Relaxed structures: SnGeSSe3

In SnGeSSe3, every Ge atom was replaced by Si, Ti, Zr or Hf. Each began in the structure of SnGeSSe3, and the atoms and the lattice relaxed within its symmetry.

SnGeSSe3 (P3m1), relaxed in r2SCAN+D3(BJ) (our DFT code):
{"group": "P3m1", "cell": {"a": 3.669, "c": 12.25}, "sites": [["Ge", "1a", 0, 0, 0.9969], ["S", "1b", "1/3", "2/3", 0.6269], ["Se", "1b", "1/3", "2/3", 0.1171], ["Se", "1c", "2/3", "1/3", 0.375], ["Se", "1c", "2/3", "1/3", 0.8771], ["Sn", "1a", 0, 0, 0.5071]]}

SnGeSSe3 (P3m1), relaxed in rVV10 (our DFT code):
{"group": "P3m1", "cell": {"a": 3.772, "c": 11.932}, "sites": [["Ge", "1a", 0, 0, 0.9964], ["S", "1b", "1/3", "2/3", 0.6331], ["Se", "1b", "1/3", "2/3", 0.1237], ["Se", "1c", "2/3", "1/3", 0.3691], ["Se", "1c", "2/3", "1/3", 0.8699], ["Sn", "1a", 0, 0, 0.5078]]}

SnGeSSe3 (P3m1), relaxed in BEEF-vdW (VASP):
{"group": "P3m1", "cell": {"a": 3.738, "c": 13.283}, "sites": [["Ge", "1a", 0, 0, 0.9969], ["S", "1b", "1/3", "2/3", 0.6186], ["Se", "1b", "1/3", "2/3", 0.1101], ["Se", "1c", "2/3", "1/3", 0.3833], ["Se", "1c", "2/3", "1/3", 0.884], ["Sn", "1a", 0, 0, 0.507]]}

SnGeSSe3 (P3m1), relaxed in optB88-vdW (CP2K):
{"group": "P3m1", "cell": {"a": 3.771, "c": 12.043}, "sites": [["Ge", "1a", 0, 0, 0.9946], ["S", "1b", "1/3", "2/3", 0.6337], ["Se", "1b", "1/3", "2/3", 0.1208], ["Se", "1c", "2/3", "1/3", 0.3724], ["Se", "1c", "2/3", "1/3", 0.8694], ["Sn", "1a", 0, 0, 0.5091]]}

SnSiSSe3 (P3m1), relaxed in rVV10 (our DFT code):
{"group": "P3m1", "cell": {"a": 3.689, "c": 12.119}, "sites": [["S", "1b", "1/3", "2/3", 0.6333], ["Se", "1b", "1/3", "2/3", 0.1139], ["Se", "1c", "2/3", "1/3", 0.3696], ["Se", "1c", "2/3", "1/3", 0.879], ["Si", "1a", 0, 0, 0.9962], ["Sn", "1a", 0, 0, 0.508]]}

SnSiSSe3 (P3m1), relaxed in BEEF-vdW (VASP):
{"group": "P3m1", "cell": {"a": 3.662, "c": 13.246}, "sites": [["S", "1b", "1/3", "2/3", 0.6208], ["Se", "1b", "1/3", "2/3", 0.1034], ["Se", "1c", "2/3", "1/3", 0.3813], ["Se", "1c", "2/3", "1/3", 0.8905], ["Si", "1a", 0, 0, 0.9968], ["Sn", "1a", 0, 0, 0.5072]]}

SnSiSSe3 (P3m1), relaxed in optB88-vdW (CP2K):
{"group": "P3m1", "cell": {"a": 3.689, "c": 12.192}, "sites": [["S", "1b", "1/3", "2/3", 0.6338], ["Se", "1b", "1/3", "2/3", 0.1117], ["Se", "1c", "2/3", "1/3", 0.3722], ["Se", "1c", "2/3", "1/3", 0.8784], ["Si", "1a", 0, 0, 0.9948], ["Sn", "1a", 0, 0, 0.5091]]}

SnTiSSe3 (P3m1), relaxed in r2SCAN+D3(BJ) (our DFT code):
{"group": "P3m1", "cell": {"a": 3.652, "c": 12.132}, "sites": [["S", "1b", "1/3", "2/3", 0.6286], ["Se", "1b", "1/3", "2/3", 0.1185], ["Se", "1c", "2/3", "1/3", 0.3734], ["Se", "1c", "2/3", "1/3", 0.8755], ["Sn", "1a", 0, 0, 0.5072], ["Ti", "1a", 0, 0, 0.9968]]}

SnTiSSe3 (P3m1), relaxed in rVV10 (our DFT code):
{"group": "P3m1", "cell": {"a": 3.718, "c": 12.053}, "sites": [["S", "1b", "1/3", "2/3", 0.6331], ["Se", "1b", "1/3", "2/3", 0.1207], ["Se", "1c", "2/3", "1/3", 0.3694], ["Se", "1c", "2/3", "1/3", 0.8727], ["Sn", "1a", 0, 0, 0.5079], ["Ti", "1a", 0, 0, 0.9963]]}

SnTiSSe3 (P3m1), relaxed in BEEF-vdW (VASP):
{"group": "P3m1", "cell": {"a": 3.703, "c": 13.157}, "sites": [["S", "1b", "1/3", "2/3", 0.6195], ["Se", "1b", "1/3", "2/3", 0.1114], ["Se", "1c", "2/3", "1/3", 0.3803], ["Se", "1c", "2/3", "1/3", 0.8848], ["Sn", "1a", 0, 0, 0.5061], ["Ti", "1a", 0, 0, 0.9979]]}

SnTiSSe3 (P3m1), relaxed in optB88-vdW (CP2K):
{"group": "P3m1", "cell": {"a": 3.717, "c": 12.141}, "sites": [["S", "1b", "1/3", "2/3", 0.633], ["Se", "1b", "1/3", "2/3", 0.1182], ["Se", "1c", "2/3", "1/3", 0.3715], ["Se", "1c", "2/3", "1/3", 0.8735], ["Sn", "1a", 0, 0, 0.5083], ["Ti", "1a", 0, 0, 0.9955]]}

SnZrSSe3 (P3m1), relaxed in r2SCAN+D3(BJ) (our DFT code):
{"group": "P3m1", "cell": {"a": 3.764, "c": 12.222}, "sites": [["S", "1b", "1/3", "2/3", 0.6245], ["Se", "1b", "1/3", "2/3", 0.1261], ["Se", "1c", "2/3", "1/3", 0.3774], ["Se", "1c", "2/3", "1/3", 0.8681], ["Sn", "1a", 0, 0, 0.5071], ["Zr", "1a", 0, 0, 0.9968]]}

SnZrSSe3 (P3m1), relaxed in rVV10 (our DFT code):
{"group": "P3m1", "cell": {"a": 3.827, "c": 12.138}, "sites": [["S", "1b", "1/3", "2/3", 0.6292], ["Se", "1b", "1/3", "2/3", 0.1282], ["Se", "1c", "2/3", "1/3", 0.3733], ["Se", "1c", "2/3", "1/3", 0.8652], ["Sn", "1a", 0, 0, 0.5077], ["Zr", "1a", 0, 0, 0.9964]]}

SnZrSSe3 (P3m1), relaxed in BEEF-vdW (VASP):
{"group": "P3m1", "cell": {"a": 3.813, "c": 13.218}, "sites": [["S", "1b", "1/3", "2/3", 0.6168], ["Se", "1b", "1/3", "2/3", 0.1178], ["Se", "1c", "2/3", "1/3", 0.3839], ["Se", "1c", "2/3", "1/3", 0.8776], ["Sn", "1a", 0, 0, 0.5064], ["Zr", "1a", 0, 0, 0.9975]]}

SnZrSSe3 (P3m1), relaxed in optB88-vdW (CP2K):
{"group": "P3m1", "cell": {"a": 3.823, "c": 12.235}, "sites": [["S", "1b", "1/3", "2/3", 0.6294], ["Se", "1b", "1/3", "2/3", 0.1255], ["Se", "1c", "2/3", "1/3", 0.3753], ["Se", "1c", "2/3", "1/3", 0.866], ["Sn", "1a", 0, 0, 0.5083], ["Zr", "1a", 0, 0, 0.9954]]}

SnHfSSe3 (P3m1), relaxed in rVV10 (our DFT code):
{"group": "P3m1", "cell": {"a": 3.812, "c": 12.191}, "sites": [["Hf", "1a", 0, 0, 0.9963], ["S", "1b", "1/3", "2/3", 0.6291], ["Se", "1b", "1/3", "2/3", 0.1263], ["Se", "1c", "2/3", "1/3", 0.3736], ["Se", "1c", "2/3", "1/3", 0.867], ["Sn", "1a", 0, 0, 0.5078]]}

SnHfSSe3 (P3m1), relaxed in BEEF-vdW (VASP):
{"group": "P3m1", "cell": {"a": 3.795, "c": 13.256}, "sites": [["Hf", "1a", 0, 0, 0.997], ["S", "1b", "1/3", "2/3", 0.6174], ["Se", "1b", "1/3", "2/3", 0.1156], ["Se", "1c", "2/3", "1/3", 0.3843], ["Se", "1c", "2/3", "1/3", 0.8788], ["Sn", "1a", 0, 0, 0.5069]]}

SnHfSSe3 (P3m1), relaxed in optB88-vdW (CP2K):
{"group": "P3m1", "cell": {"a": 3.804, "c": 12.285}, "sites": [["Hf", "1a", 0, 0, 0.9949], ["S", "1b", "1/3", "2/3", 0.6299], ["Se", "1b", "1/3", "2/3", 0.1225], ["Se", "1c", "2/3", "1/3", 0.3758], ["Se", "1c", "2/3", "1/3", 0.8681], ["Sn", "1a", 0, 0, 0.5088]]}

SnSiSSe3 (P3m1), held on the lattice of SnGeSSe3, relaxed in r2SCAN+D3(BJ) (our DFT code):
{"group": "P3m1", "cell": {"a": 3.669, "c": 12.244}, "sites": [["S", "1b", "1/3", "2/3", 0.6273], ["Se", "1b", "1/3", "2/3", 0.1095], ["Se", "1c", "2/3", "1/3", 0.3751], ["Se", "1c", "2/3", "1/3", 0.8841], ["Si", "1a", 0, 0, 0.9967], ["Sn", "1a", 0, 0, 0.5073]]}

SnSiSSe3 (P3m1), held on the lattice of SnGeSSe3, relaxed in rVV10 (our DFT code):
{"group": "P3m1", "cell": {"a": 3.773, "c": 11.934}, "sites": [["S", "1b", "1/3", "2/3", 0.6336], ["Se", "1b", "1/3", "2/3", 0.114], ["Se", "1c", "2/3", "1/3", 0.3699], ["Se", "1c", "2/3", "1/3", 0.8783], ["Si", "1a", 0, 0, 0.9958], ["Sn", "1a", 0, 0, 0.5084]]}

SnSiSSe3 (P3m1), held on the lattice of SnGeSSe3, relaxed in BEEF-vdW (VASP):
{"group": "P3m1", "cell": {"a": 3.738, "c": 13.262}, "sites": [["S", "1b", "1/3", "2/3", 0.6193], ["Se", "1b", "1/3", "2/3", 0.1017], ["Se", "1c", "2/3", "1/3", 0.3835], ["Se", "1c", "2/3", "1/3", 0.8915], ["Si", "1a", 0, 0, 0.9965], ["Sn", "1a", 0, 0, 0.5075]]}

SnSiSSe3 (P3m1), held on the lattice of SnGeSSe3, relaxed in optB88-vdW (CP2K):
{"group": "P3m1", "cell": {"a": 3.772, "c": 12.045}, "sites": [["S", "1b", "1/3", "2/3", 0.6342], ["Se", "1b", "1/3", "2/3", 0.1113], ["Se", "1c", "2/3", "1/3", 0.3731], ["Se", "1c", "2/3", "1/3", 0.8777], ["Si", "1a", 0, 0, 0.9941], ["Sn", "1a", 0, 0, 0.5097]]}
